In2Al2Se3S3 (C2)

In2Al2Se3S3 was modelled from InAlS3 (R32; itself made from In2S3 by substitution) by replacing 50% of the S by Se in an ordered pattern.

Method
Structure relaxed by PBEsol in the program GPAW. Also run on that structure: the hybrid HSE06@PBE (GPAW). Relaxed separately: the machine-learned potential PET-MAD-S 1.6.

Computing times, on virtual CPUs of a shared server
Method | k-points | One run
PBEsol (GPAW) | 7×7×7 | 4 min on 8 CPUs
r2SCAN (VASP) | 7×7×7 | not given
HSE06@PBE (GPAW) | 4×4×4 | 7.2 min on 4 CPUs
PET-MAD-S 1.6 | n/a | under 1 s on 1 CPU
One run is the wall time to compute the 10-atom cell from scratch, at fixed geometry with those k-points, plus any analysis of its bands, orbitals and charges, which differs between methods.

The HSE06@PBE k-mesh misses a band edge, which was reached by a step of 0.13 eV along the PBEsol bands. The formation energy's elemental references include the S8 molecule. In PBEsol, the valence edge lies off the points of symmetry and was only roughly located, which at times puts the hole mass 10% or more off.

Structure
Monoclinic, C2 (No. 5), with a = 11.181 Å, b = 6.527 Å, c = 6.838 Å, β = 122.2°
Al 4c (0.0885, 0.499, 0.800)
S 4c (0.1397, 0.359, 0.503), 2a (0, 0.676, 0)
Se 2b (0, 0.786, 1/2), 4c (0.3386, 0.654, 0.007)
In 4c (0.1125, 0.007, 0.313)

Stability
At 0 K, PET-MAD-S 1.6 finds no imaginary vibration in a supercell of 80 atoms. Its PBEsol energy of mixing from InAlS3 and InAlSe3 in the R32 structure is +8 meV/atom.

Properties
Property | Method and value
Band gap (eV) | PBEsol gives 0.73, HSE06@PBE gives 1.62
Formation energy (eV/atom) | PBEsol gives −0.719, PET-MAD-S 1.6 gives −0.859
Volume per atom (Å³) | PBEsol gives 21.11, PET-MAD-S 1.6 gives 21.38
Bulk modulus (GPa) | PET-MAD-S 1.6 gives 80
Harmonic-mean electron mass (m_e) | PBEsol gives 0.088
Harmonic-mean hole mass (m_e) | PBEsol gives 0.60

In PBEsol the gap is indirect; the valence edge is mainly Se p and S p.